Crystal record: Zr6AuP2 (P-62m)

Zr6AuP2 was modelled from Zr6CuP2 (P-62m) by replacing Cu by Au.

We optimised the atoms and lattice with plane-wave r2SCAN in our DFT code, keeping the symmetry. For comparison we relaxed it with PBEsol (our DFT code).

Computing times, on virtual CPUs of a shared AMD EPYC server
Method | k-points | One run
r2SCAN (our DFT code) | 5×5×9 | 45 s on 1 CPU
PBEsol (our DFT code) | 5×5×9 | 29 s on 1 CPU
MS2 (GPAW) | 5×5×9 | not given
rMS-RPBEl (VASP) | 5×5×9 | not given
HSE06 (our DFT code) | 5×5×9 | 54 s on 6 CPUs
One run is the wall time to compute the 9-atom cell from scratch, at fixed geometry with those k-points, plus any analysis of its bands, orbitals and charges, which differs between methods.

The formation energy's elemental references include orthorhombic P. The resistivity is only the part that phonons cause in a perfect, ordered crystal, by the Boltzmann equation with harmonic phonons and no thermal expansion. In tests, half of 74 compounds measured 1.1 to 2 times r2SCAN's value, or 1.2 to 2.1 times PBEsol's, in part from their defects. A quarter measured more, carbides often several times as much, and a few about a third less than was computed. Spin-orbit coupling is left out, and can matter with Au: in tests with Ta, W, Re, Ir and Pt, leaving it out put the resistivity 4 to 36% low. The mean over directions is the inverse of the mean conductivity, and is near a polycrystal's value.

The crystal is hexagonal (P-62m). Its primitive cell in JSON:
{"lattice_angstrom": [[7.4088, 0.0, 0.0], [-3.7044, 6.4162, 0.0], [0.0, 0.0, 3.7266]], "species": ["P", "P", "Au", "Zr", "Zr", "Zr", "Zr", "Zr", "Zr"], "fractional": [[0.3333, 0.6667, 0.5], [0.6667, 0.3333, 0.5], [0.0, 0.0, 0.0], [0.4154, 0.0, 0.0], [0.5846, 0.5846, 0.0], [0.0, 0.4154, 0.0], [0.7324, 0.0, 0.5], [0.2676, 0.2676, 0.5], [0.0, 0.7324, 0.5]]}

Property | Method and value
Formation energy (eV/atom) | r2SCAN gives −0.868, PBEsol gives −0.856
Volume per atom (Å³) | r2SCAN gives 19.68, PBEsol gives 19.05
Resistivity from phonons at 300 K (mean over directions), in μΩ cm | r2SCAN gives 65.3, PBEsol gives 56.1
Bulk modulus (GPa) | PBEsol gives 141

It has no band gap in r2SCAN, and the states at the Fermi level are mainly Zr d. It has none in HSE06 either.

At 0 K, r2SCAN finds no imaginary vibration in a supercell of 144 atoms.